Relaxed structures: Y4Ru3Ni

The outermost plane of Ni on both faces of a (100) film of Y4Ru3Ni was replaced by Co, Pd or Pt. The film has 24 atoms in its cell. They relaxed, at the in-plane lattice that an earlier step gave it.

A (100) film of Y4Ru3Ni, about 7 Å thick ({110} on the underlying cubic axes), relaxed in PBEsol:
24
Lattice="13.3747 0 0 0 4.7428 0 0 0 17.7428" pbc="T T F"
Y 1.657 0 6.422
Y 11.717 0 6.422
Y 4.976 0 6.503
Y 8.398 0 6.503
Ru 0 2.371 6.641
Ru 3.267 2.371 6.673
Ru 10.107 2.371 6.673
Ni 6.687 2.371 6.76
Ni 0 0 8.871
Ru 3.349 0 8.871
Ru 6.687 0 8.871
Ru 10.026 0 8.871
Y 1.646 2.371 8.871
Y 4.996 2.371 8.871
Y 8.378 2.371 8.871
Y 11.728 2.371 8.871
Ni 6.687 2.371 10.982
Ru 0 2.371 11.101
Ru 3.267 2.371 11.07
Ru 10.107 2.371 11.07
Y 4.976 0 11.239
Y 8.398 0 11.239
Y 1.657 0 11.321
Y 11.717 0 11.321

A (100) film of Y4Ru3Ni, about 7 Å thick ({110} on the underlying cubic axes), relaxed in r2SCAN:
24
Lattice="13.3747 0 0 0 4.7428 0 0 0 17.7428" pbc="T T F"
Y 1.655 0 6.378
Y 11.719 0 6.378
Y 4.983 0 6.459
Y 8.391 0 6.459
Ru 0 2.371 6.586
Ru 3.283 2.371 6.611
Ru 10.092 2.371 6.611
Ni 6.687 2.371 6.715
Ni 0 0 8.871
Ru 3.339 0 8.871
Ru 6.687 0 8.871
Ru 10.036 0 8.871
Y 1.649 2.371 8.871
Y 4.997 2.371 8.871
Y 8.377 2.371 8.871
Y 11.725 2.371 8.871
Ni 6.687 2.371 11.028
Ru 3.283 2.371 11.132
Ru 10.092 2.371 11.132
Ru 0 2.371 11.157
Y 4.983 0 11.284
Y 8.391 0 11.284
Y 1.655 0 11.365
Y 11.719 0 11.365

A (100) film of Y4Ru3Ni, about 7 Å thick ({110} on the underlying cubic axes), with Co for the outermost Ni, spin-polarized, relaxed in PBEsol:
24
Lattice="13.3747 0 0 0 4.7428 0 0 0 17.8989" pbc="T T F"
Y 1.667 0 6.499
Y 11.708 0 6.499
Y 4.985 0 6.583
Y 8.389 0 6.583
Ru 0 2.371 6.73
Ru 3.304 2.371 6.752
Co 6.687 2.371 6.821
Ru 10.071 2.371 6.752
Ni 0 0 8.949
Ru 3.336 0 8.949
Ru 6.687 0 8.949
Ru 10.039 0 8.949
Y 1.647 2.371 8.949
Y 5.003 2.371 8.949
Y 8.372 2.371 8.949
Y 11.728 2.371 8.949
Ru 3.304 2.371 11.147
Co 6.687 2.371 11.078
Ru 10.071 2.371 11.147
Ru 0 2.371 11.169
Y 4.985 0 11.316
Y 8.389 0 11.316
Y 1.667 0 11.4
Y 11.708 0 11.4

A (100) film of Y4Ru3Ni, about 7 Å thick ({110} on the underlying cubic axes), with Co for the outermost Ni, spin-polarized, relaxed in r2SCAN (doubtful):
24
Lattice="13.3747 0 0 0 4.7428 0 0 0 17.8989" pbc="T T F"
Y 1.655 0 6.436
Y 11.72 0 6.436
Y 4.944 0 6.565
Y 8.431 0 6.565
Ru 0 2.371 6.682
Ru 3.301 2.371 6.662
Co 6.687 2.371 6.673
Ru 10.074 2.371 6.662
Ni 0 0 8.949
Ru 3.331 0 8.949
Ru 6.687 0 8.949
Ru 10.044 0 8.949
Y 1.653 2.371 8.949
Y 4.995 2.371 8.949
Y 8.38 2.371 8.949
Y 11.722 2.371 8.949
Ru 0 2.371 11.217
Ru 3.301 2.371 11.237
Co 6.687 2.371 11.226
Ru 10.074 2.371 11.237
Y 4.944 0 11.334
Y 8.431 0 11.334
Y 1.655 0 11.463
Y 11.72 0 11.463

A (100) film of Y4Ru3Ni, about 7 Å thick ({110} on the underlying cubic axes), with Pd for the outermost Ni, relaxed in PBEsol:
24
Lattice="13.3747 0 0 0 4.7428 0 0 0 17.8989" pbc="T T F"
Y 1.641 0 6.496
Y 11.733 0 6.496
Y 4.937 0 6.561
Y 8.438 0 6.561
Ru 0 2.371 6.709
Ru 3.243 2.371 6.737
Pd 6.687 2.371 6.677
Ru 10.132 2.371 6.737
Ni 0 0 8.949
Ru 3.345 0 8.949
Ru 6.687 0 8.949
Ru 10.03 0 8.949
Y 1.642 2.371 8.949
Y 4.983 2.371 8.949
Y 8.392 2.371 8.949
Y 11.732 2.371 8.949
Ru 0 2.371 11.19
Ru 3.243 2.371 11.162
Pd 6.687 2.371 11.221
Ru 10.132 2.371 11.162
Y 4.937 0 11.338
Y 8.438 0 11.338
Y 1.641 0 11.403
Y 11.733 0 11.403

A (100) film of Y4Ru3Ni, about 7 Å thick ({110} on the underlying cubic axes), with Pd for the outermost Ni, relaxed in r2SCAN:
24
Lattice="13.3747 0 0 0 4.7428 0 0 0 17.8989" pbc="T T F"
Y 1.636 0 6.45
Y 11.738 0 6.45
Y 4.937 0 6.519
Y 8.437 0 6.519
Pd 6.687 2.371 6.627
Ru 0 2.371 6.65
Ru 3.248 2.371 6.674
Ru 10.127 2.371 6.674
Ni 0 0 8.949
Ru 3.337 0 8.949
Ru 6.687 0 8.949
Ru 10.037 0 8.949
Y 1.644 2.371 8.949
Y 4.986 2.371 8.949
Y 8.389 2.371 8.949
Y 11.731 2.371 8.949
Ru 0 2.371 11.249
Ru 3.248 2.371 11.225
Ru 10.127 2.371 11.225
Pd 6.687 2.371 11.272
Y 1.636 0 11.449
Y 4.937 0 11.38
Y 8.437 0 11.38
Y 11.738 0 11.449

A (100) film of Y4Ru3Ni, about 7 Å thick ({110} on the underlying cubic axes), with Pt for the outermost Ni, relaxed in PBEsol:
24
Lattice="13.3747 0 0 0 4.7428 0 0 0 17.8989" pbc="T T F"
Y 1.653 0 6.502
Y 4.972 0 6.539
Y 8.402 0 6.539
Y 11.721 0 6.502
Ru 0 2.371 6.72
Ru 3.224 2.371 6.735
Pt 6.687 2.371 6.682
Ru 10.151 2.371 6.735
Ni 0 0 8.949
Ru 3.355 0 8.949
Ru 6.687 0 8.949
Ru 10.02 0 8.949
Y 1.644 2.371 8.949
Y 4.989 2.371 8.949
Y 8.385 2.371 8.949
Y 11.731 2.371 8.949
Ru 0 2.371 11.179
Ru 3.224 2.371 11.163
Pt 6.687 2.371 11.217
Ru 10.151 2.371 11.163
Y 1.653 0 11.397
Y 4.972 0 11.36
Y 8.402 0 11.36
Y 11.721 0 11.397

A (100) film of Y4Ru3Ni, about 7 Å thick ({110} on the underlying cubic axes), with Pt for the outermost Ni, relaxed in r2SCAN:
24
Lattice="13.3747 0 0 0 4.7428 0 0 0 17.8989" pbc="T T F"
Y 1.647 0 6.457
Y 4.971 0 6.496
Y 8.403 0 6.496
Y 11.727 0 6.457
Pt 6.687 2.371 6.64
Ru 0 2.371 6.663
Ru 3.228 2.371 6.672
Ru 10.147 2.371 6.672
Ni 0 0 8.949
Ru 3.345 0 8.949
Ru 6.687 0 8.949
Ru 10.029 0 8.949
Y 1.646 2.371 8.949
Y 4.992 2.371 8.949
Y 8.383 2.371 8.949
Y 11.729 2.371 8.949
Ru 0 2.371 11.236
Ru 3.228 2.371 11.226
Ru 10.147 2.371 11.226
Pt 6.687 2.371 11.259
Y 1.647 0 11.442
Y 4.971 0 11.403
Y 8.403 0 11.403
Y 11.727 0 11.442
